Relaxed structures: HfZrSnS6

In a sheet of HfZrSnS6, one Sn atom in 4 was replaced by Ti or Bi. All runs used one cell of 36 atoms, in which the atoms and the in-plane lattice relaxed.

A sheet of HfZrSnS6, relaxed in r2SCAN (our DFT code):
36
Lattice="12.7484 0 0 -6.3742 11.0404 0 0 0 15.9467" pbc="T T F"
S 2.108 0.006 6.527
S 8.482 0.006 6.527
S 5.315 1.822 6.527
S 11.689 1.822 6.527
S 2.139 3.692 6.527
S 8.513 3.692 6.527
S -1.08 5.526 6.527
S 5.295 5.526 6.527
S 2.128 7.342 6.527
S 8.502 7.342 6.527
S -1.048 9.212 6.527
S 5.326 9.212 6.527
Hf 0 0 7.973
Hf 6.374 0 7.973
Sn 3.187 1.84 7.973
Sn 9.561 1.84 7.973
Zr 0 3.68 7.973
Zr 6.374 3.68 7.973
Hf -3.187 5.52 7.973
Hf 3.187 5.52 7.973
Sn 0 7.36 7.973
Sn 6.374 7.36 7.973
Zr -3.187 9.2 7.973
Zr 3.187 9.2 7.973
S 4.267 0.006 9.42
S 10.641 0.006 9.42
S 1.059 1.822 9.42
S 7.433 1.822 9.42
S 4.235 3.692 9.42
S 10.61 3.692 9.42
S 1.08 5.526 9.42
S 7.454 5.526 9.42
S -2.128 7.342 9.42
S 4.246 7.342 9.42
S 1.048 9.212 9.42
S 7.423 9.212 9.42

A sheet of HfZrSnS6, relaxed in PBEsol (our DFT code):
36
Lattice="12.5937 0 0 -6.2968 10.9064 0 0 0 15.9467" pbc="T T F"
S -1.033 1.802 6.513
S 5.263 1.802 6.513
S 2.105 3.657 6.513
S 8.402 3.657 6.513
S -1.071 5.447 6.513
S 5.225 5.447 6.513
S -4.182 7.255 6.513
S 2.115 7.255 6.513
S -1.044 9.111 6.513
S 5.253 9.111 6.513
S -4.22 10.901 6.513
S 2.077 10.901 6.513
Hf 0 0 7.973
Hf 6.297 0 7.973
Sn 3.148 1.818 7.973
Sn 9.445 1.818 7.973
Zr 0 3.635 7.973
Zr 6.297 3.635 7.973
Hf -3.148 5.453 7.973
Hf 3.148 5.453 7.973
Sn 0 7.271 7.973
Sn 6.297 7.271 7.973
Zr -3.148 9.089 7.973
Zr 3.148 9.089 7.973
S 1.033 1.802 9.434
S 7.33 1.802 9.434
S -2.105 3.657 9.434
S 4.192 3.657 9.434
S 1.071 5.447 9.434
S 7.368 5.447 9.434
S -2.115 7.255 9.434
S 4.182 7.255 9.434
S -5.253 9.111 9.434
S 1.044 9.111 9.434
S -2.077 10.901 9.434
S 4.22 10.901 9.434

A sheet of HfZrSnS6, relaxed in r2SCAN+rVV10 (our DFT code):
36
Lattice="12.6933 0 0 -6.3466 10.9927 0 0 0 15.9467" pbc="T T F"
S 2.098 0.006 6.522
S 8.445 0.006 6.522
S 5.293 1.814 6.522
S 11.639 1.814 6.522
S 2.129 3.676 6.522
S 8.476 3.676 6.522
S -1.075 5.502 6.522
S 5.271 5.502 6.522
S 2.119 7.31 6.522
S 8.466 7.31 6.522
S -1.044 9.173 6.522
S 5.303 9.173 6.522
Hf 0 0 7.973
Hf 6.347 0 7.973
Sn 3.173 1.832 7.973
Sn 9.52 1.832 7.973
Zr 0 3.664 7.973
Zr 6.347 3.664 7.973
Hf -3.173 5.496 7.973
Hf 3.173 5.496 7.973
Sn 0 7.328 7.973
Sn 6.347 7.328 7.973
Zr -3.173 9.161 7.973
Zr 3.173 9.161 7.973
S 4.249 0.006 9.425
S 10.595 0.006 9.425
S 1.054 1.814 9.425
S 7.401 1.814 9.425
S 4.217 3.676 9.425
S 10.564 3.676 9.425
S 1.075 5.502 9.425
S 7.422 5.502 9.425
S -2.119 7.31 9.425
S 4.227 7.31 9.425
S 1.044 9.173 9.425
S 7.391 9.173 9.425

A sheet of HfZrSnS6, relaxed in HSEsol (VASP):
36
Lattice="12.5686 0 0 -6.2843 10.8847 0 0 0 15.9467" pbc="T T F"
S 2.077 0.006 6.529
S 8.361 0.006 6.529
S 5.24 1.795 6.529
S 11.525 1.795 6.529
S 2.109 3.64 6.529
S 8.394 3.64 6.529
S -1.065 5.449 6.529
S 5.219 5.449 6.529
S 2.098 7.238 6.529
S 8.382 7.238 6.529
S -1.033 9.083 6.529
S 5.251 9.083 6.529
Hf 0 0 7.973
Hf 6.284 0 7.973
Sn 3.142 1.814 7.973
Sn 9.426 1.814 7.973
Zr 0 3.628 7.973
Zr 6.284 3.628 7.973
Hf -3.142 5.442 7.973
Hf 3.142 5.442 7.973
Sn 0 7.256 7.973
Sn 6.284 7.256 7.973
Zr -3.142 9.071 7.973
Zr 3.142 9.071 7.973
S 4.207 0.006 9.417
S 10.492 0.006 9.417
S 1.044 1.795 9.417
S 7.328 1.795 9.417
S 4.175 3.64 9.417
S 10.459 3.64 9.417
S 1.065 5.449 9.417
S 7.35 5.449 9.417
S -2.098 7.238 9.417
S 4.186 7.238 9.417
S 1.033 9.083 9.417
S 7.317 9.083 9.417

A sheet of HfZrSnS6, relaxed in HSE06 (our DFT code):
36
Lattice="12.7135 0 0 -6.3567 11.0102 0 0 0 15.9467" pbc="T T F"
S 2.108 0.006 6.529
S 8.465 0.006 6.529
S 5.297 1.823 6.529
S 11.654 1.823 6.529
S 2.13 3.676 6.529
S 8.486 3.676 6.529
S -1.07 5.511 6.529
S 5.287 5.511 6.529
S 2.119 7.328 6.529
S 8.476 7.328 6.529
S -1.049 9.181 6.529
S 5.308 9.181 6.529
Hf 0 0 7.973
Hf 6.357 0 7.973
Sn 3.178 1.835 7.973
Sn 9.535 1.835 7.973
Zr 0 3.67 7.973
Zr 6.357 3.67 7.973
Hf -3.178 5.505 7.973
Hf 3.178 5.505 7.973
Sn 0 7.34 7.973
Sn 6.357 7.34 7.973
Zr -3.178 9.175 7.973
Zr 3.178 9.175 7.973
S 4.248 0.006 9.418
S 10.605 0.006 9.418
S 1.06 1.823 9.418
S 7.416 1.823 9.418
S 4.227 3.676 9.418
S 10.584 3.676 9.418
S 1.07 5.511 9.418
S 7.427 5.511 9.418
S -2.119 7.328 9.418
S 4.238 7.328 9.418
S 1.049 9.181 9.418
S 7.406 9.181 9.418

Ti substituting for Sn in a sheet of HfZrSnS6, 1 in 4, relaxed in r2SCAN (our DFT code):
36
Lattice="12.677 0 0 -6.3385 10.9786 0 0 0 15.9467" pbc="T T F"
S 8.42 0.011 6.525
S -1.037 1.812 6.519
S 8.454 3.665 6.524
S -1.063 5.489 6.524
S 5.257 5.482 6.519
S -4.222 7.314 6.524
S 2.119 7.287 6.525
S -1.05 9.174 6.519
S 5.307 9.17 6.525
S 2.148 0.088 6.567
S 5.188 1.816 6.567
S 2.172 3.585 6.567
Hf 0.034 0.019 7.973
Hf 6.305 0.019 7.973
Ti 3.169 1.83 7.973
Sn 9.508 1.83 7.973
Zr 0.033 3.641 7.973
Zr 6.306 3.641 7.973
Hf -3.169 5.489 7.973
Hf 3.169 5.45 7.973
Sn 0 7.319 7.973
Sn 6.339 7.319 7.973
Zr 3.169 9.149 7.973
Zr -3.169 9.187 7.973
S 10.595 0.011 9.422
S 4.191 0.088 9.379
S 1.15 1.816 9.379
S 7.376 1.812 9.428
S 4.167 3.585 9.379
S -2.115 3.665 9.422
S 1.082 5.482 9.428
S 7.401 5.489 9.422
S -2.117 7.314 9.422
S 4.22 7.287 9.422
S -5.288 9.174 9.428
S 1.031 9.17 9.422

Ti substituting for Sn in a sheet of HfZrSnS6, 1 in 4, relaxed in PBEsol (our DFT code):
36
Lattice="12.5114 0 0 -6.2557 10.8352 0 0 0 15.9467" pbc="T T F"
S -1.009 1.79 6.503
S 8.333 3.627 6.51
S -1.051 5.403 6.51
S 5.182 5.396 6.503
S -4.154 7.223 6.51
S 2.106 7.19 6.51
S -1.045 9.067 6.503
S 5.232 9.064 6.51
S 2.046 10.834 6.51
S 2.125 0.091 6.557
S 5.115 1.795 6.557
S 2.144 3.532 6.557
Hf 0.038 0.022 7.973
Hf 6.218 0.022 7.973
Ti 3.128 1.806 7.973
Sn 9.384 1.806 7.973
Zr 0.038 3.59 7.973
Zr 6.217 3.59 7.973
Hf -3.128 5.418 7.973
Hf 3.128 5.374 7.973
Sn 0 7.224 7.973
Sn 6.255 7.224 7.973
Zr 3.128 9.029 7.973
Zr -3.128 9.074 7.973
S 4.131 0.091 9.39
S 1.141 1.795 9.39
S 7.265 1.79 9.444
S 4.111 3.532 9.39
S -2.077 3.627 9.437
S 1.073 5.396 9.444
S 7.307 5.403 9.437
S -2.102 7.223 9.437
S 4.15 7.19 9.437
S -5.21 9.067 9.444
S 1.024 9.064 9.437
S 4.21 10.834 9.437

Ti substituting for Sn in a sheet of HfZrSnS6, 1 in 4, relaxed in r2SCAN+rVV10 (our DFT code):
36
Lattice="12.6229 0 0 -6.3115 10.9318 0 0 0 15.9467" pbc="T T F"
S 8.384 0.01 6.519
S -1.033 1.804 6.513
S 8.418 3.65 6.519
S -1.059 5.465 6.519
S 5.235 5.459 6.513
S -4.203 7.283 6.519
S 2.11 7.255 6.519
S -1.045 9.135 6.513
S 5.284 9.132 6.519
S 2.138 0.088 6.563
S 5.166 1.808 6.563
S 2.163 3.57 6.563
Hf 0.033 0.019 7.973
Hf 6.278 0.019 7.973
Ti 3.156 1.822 7.973
Sn 9.467 1.822 7.973
Zr 0.032 3.625 7.973
Zr 6.279 3.625 7.973
Hf 3.156 5.428 7.973
Hf -3.156 5.466 7.973
Sn 0 7.288 7.973
Sn 6.311 7.288 7.973
Zr -3.156 9.147 7.973
Zr 3.156 9.11 7.973
S 10.55 0.01 9.427
S 4.173 0.088 9.384
S 1.145 1.808 9.384
S 7.345 1.804 9.434
S 4.149 3.57 9.384
S -2.106 3.65 9.428
S 1.077 5.459 9.434
S 7.37 5.465 9.428
S -2.108 7.283 9.428
S 4.201 7.255 9.427
S -5.266 9.135 9.434
S 1.027 9.132 9.427

Ti substituting for Sn in a sheet of HfZrSnS6, 1 in 4, relaxed in HSEsol (VASP):
36
Lattice="12.4939 0 0 -6.247 10.8201 0 0 0 15.9467" pbc="T T F"
S 8.296 0.011 6.526
S -1.023 1.785 6.52
S 8.331 3.613 6.526
S -1.048 5.408 6.526
S 5.181 5.404 6.52
S -4.16 7.209 6.526
S 2.09 7.179 6.526
S -1.034 9.042 6.52
S 5.232 9.04 6.526
S 2.119 0.093 6.571
S 5.107 1.789 6.571
S 2.144 3.528 6.571
Hf 0.033 0.019 7.973
Hf 6.214 0.019 7.973
Ti 3.123 1.803 7.973
Sn 9.37 1.803 7.973
Zr 0.031 3.589 7.973
Zr 6.216 3.589 7.973
Hf -3.123 5.41 7.973
Hf 3.123 5.371 7.973
Sn 0 7.214 7.973
Sn 6.247 7.214 7.973
Zr 3.123 9.017 7.973
Zr -3.123 9.053 7.973
S 10.445 0.011 9.42
S 4.128 0.093 9.376
S 1.14 1.789 9.376
S 7.27 1.785 9.426
S 4.103 3.528 9.376
S -2.084 3.613 9.421
S 1.066 5.404 9.426
S 7.295 5.408 9.421
S -2.087 7.209 9.421
S 4.157 7.179 9.42
S -5.213 9.042 9.426
S 1.015 9.04 9.42

Ti substituting for Sn in a sheet of HfZrSnS6, 1 in 4, relaxed in HSE06 (our DFT code):
36
Lattice="12.6411 0 0 -6.3205 10.9475 0 0 0 15.9467" pbc="T T F"
S 8.402 0.011 6.526
S -1.039 1.812 6.521
S 8.426 3.649 6.526
S -1.053 5.472 6.526
S 5.249 5.467 6.521
S -4.213 7.3 6.526
S 2.11 7.271 6.526
S -1.05 9.142 6.521
S 5.289 9.139 6.526
S 2.149 0.092 6.57
S 5.166 1.816 6.57
S 2.165 3.566 6.57
Hf 0.031 0.018 7.973
Hf 6.289 0.018 7.973
Ti 3.16 1.825 7.973
Sn 9.481 1.825 7.973
Zr 0.033 3.63 7.973
Zr 6.288 3.63 7.973
Hf 3.16 5.437 7.973
Hf -3.16 5.474 7.973
Sn -0.001 7.298 7.973
Sn 6.321 7.298 7.973
Zr 3.16 9.123 7.973
Zr -3.16 9.16 7.973
S 10.559 0.011 9.42
S 4.171 0.092 9.377
S 1.154 1.816 9.377
S 7.359 1.812 9.426
S -2.105 3.649 9.421
S 4.156 3.566 9.377
S 1.071 5.467 9.426
S 7.373 5.472 9.421
S -2.108 7.3 9.421
S 4.211 7.271 9.42
S -5.27 9.142 9.426
S 1.031 9.139 9.42

Bi substituting for Sn in a sheet of HfZrSnS6, 1 in 4, relaxed in r2SCAN (our DFT code):
36
Lattice="12.8165 0 0 -6.4083 11.0994 0 0 0 15.9467" pbc="T T F"
S 8.547 0.001 6.53
S 5.476 1.831 6.501
S 11.747 1.831 6.529
S 8.577 3.717 6.53
S 2.085 3.826 6.501
S -1.099 5.569 6.53
S 5.324 5.56 6.529
S 2.133 7.402 6.53
S 8.543 7.363 6.53
S 5.34 9.246 6.53
S -1.051 9.258 6.529
S -4.356 10.992 6.501
Bi 3.204 1.85 7.973
Sn 9.612 1.851 7.973
Zr -0.022 3.713 7.973
Zr 6.431 3.713 7.973
Hf -3.204 5.55 7.973
Hf 3.204 5.577 7.973
Sn -0.001 7.399 7.973
Sn 6.409 7.399 7.973
Zr -3.204 9.224 7.973
Zr 3.204 9.25 7.973
Hf 0.023 11.086 7.973
Hf 6.385 11.086 7.973
S 10.677 0.001 9.417
S 0.933 1.831 9.446
S 7.477 1.831 9.418
S 10.648 3.717 9.417
S 4.323 3.826 9.446
S 1.084 5.56 9.418
S 7.507 5.569 9.417
S -2.134 7.363 9.417
S 4.275 7.402 9.417
S 1.069 9.246 9.417
S 7.459 9.258 9.418
S -2.052 10.992 9.446

Bi substituting for Sn in a sheet of HfZrSnS6, 1 in 4, relaxed in PBEsol (our DFT code):
36
Lattice="12.6518 0 0 -6.3259 10.9568 0 0 0 15.9467" pbc="T T F"
S -1.035 1.808 6.501
S 5.481 1.812 6.485
S 8.474 3.682 6.51
S 2.016 3.841 6.485
S -1.1 5.498 6.51
S 5.246 5.471 6.501
S 2.113 7.324 6.51
S 8.441 7.255 6.51
S 5.253 9.124 6.51
S -1.048 9.157 6.501
S -4.335 10.782 6.485
S 2.123 10.944 6.51
Bi 3.163 1.826 7.973
Sn 9.489 1.828 7.973
Zr -0.01 3.658 7.973
Zr 6.336 3.658 7.973
Hf -3.163 5.478 7.973
Hf 3.163 5.495 7.973
Sn -0.001 7.304 7.973
Sn 6.327 7.304 7.973
Zr -3.163 9.119 7.973
Zr 3.163 9.131 7.973
Hf 0.015 10.948 7.973
Hf 6.311 10.948 7.973
S 7.361 1.808 9.445
S 10.504 3.682 9.437
S 1.08 5.471 9.445
S 7.426 5.498 9.437
S -2.115 7.255 9.437
S 4.213 7.324 9.437
S 1.073 9.124 9.437
S -5.278 9.157 9.445
S 4.203 10.944 9.437
S 0.845 1.812 9.462
S 4.31 3.841 9.462
S -1.991 10.782 9.462

Bi substituting for Sn in a sheet of HfZrSnS6, 1 in 4, relaxed in r2SCAN+rVV10 (our DFT code):
36
Lattice="12.7606 0 0 -6.3803 11.051 0 0 0 15.9467" pbc="T T F"
S 8.51 0.001 6.524
S 5.451 1.823 6.495
S 11.697 1.823 6.524
S 8.539 3.701 6.524
S 2.076 3.81 6.495
S -1.094 5.545 6.524
S 5.3 5.535 6.524
S 8.506 7.331 6.524
S 2.124 7.369 6.524
S -1.047 9.219 6.524
S 5.316 9.206 6.524
S -4.337 10.944 6.495
Bi 3.19 1.842 7.973
Sn 9.57 1.843 7.973
Zr -0.022 3.697 7.973
Zr 6.403 3.697 7.973
Hf -3.19 5.525 7.973
Hf 3.19 5.552 7.973
Sn -0.001 7.367 7.973
Sn 6.381 7.367 7.973
Zr -3.19 9.183 7.973
Zr 3.19 9.209 7.973
Hf 0.023 11.038 7.973
Hf 6.357 11.038 7.973
S 10.631 0.001 9.423
S 7.444 1.823 9.423
S 10.601 3.701 9.423
S 1.08 5.535 9.423
S 7.475 5.545 9.423
S -2.125 7.331 9.423
S 4.256 7.369 9.423
S 1.064 9.206 9.423
S 7.427 9.219 9.423
S 0.929 1.823 9.452
S 4.304 3.81 9.452
S -2.043 10.944 9.452

Bi substituting for Sn in a sheet of HfZrSnS6, 1 in 4, relaxed in HSE06 (our DFT code):
36
Lattice="12.7793 0 0 -6.3897 11.0672 0 0 0 15.9467" pbc="T T F"
S 8.528 0.002 6.532
S 5.449 1.832 6.506
S 11.71 1.832 6.532
S 8.548 3.699 6.532
S 2.078 3.803 6.506
S 5.316 5.544 6.532
S -1.088 5.553 6.532
S 8.514 7.348 6.532
S 2.124 7.385 6.532
S -1.052 9.225 6.532
S 5.322 9.214 6.532
S -4.333 10.966 6.506
Bi 3.195 1.845 7.973
Sn 9.584 1.846 7.973
Zr -0.023 3.703 7.973
Zr 6.413 3.703 7.973
Hf -3.195 5.534 7.973
Hf 3.195 5.562 7.973
Sn -0.001 7.378 7.973
Sn 6.391 7.378 7.973
Zr -3.195 9.196 7.973
Zr 3.195 9.223 7.973
Hf 0.025 11.053 7.973
Hf 6.365 11.053 7.973
S 10.641 0.002 9.415
S 0.94 1.832 9.441
S 7.459 1.832 9.415
S 10.621 3.699 9.415
S 4.311 3.803 9.441
S 1.074 5.544 9.415
S 7.478 5.553 9.415
S -2.125 7.348 9.415
S 4.266 7.385 9.415
S 1.068 9.214 9.415
S 7.441 9.225 9.415
S -2.057 10.966 9.441
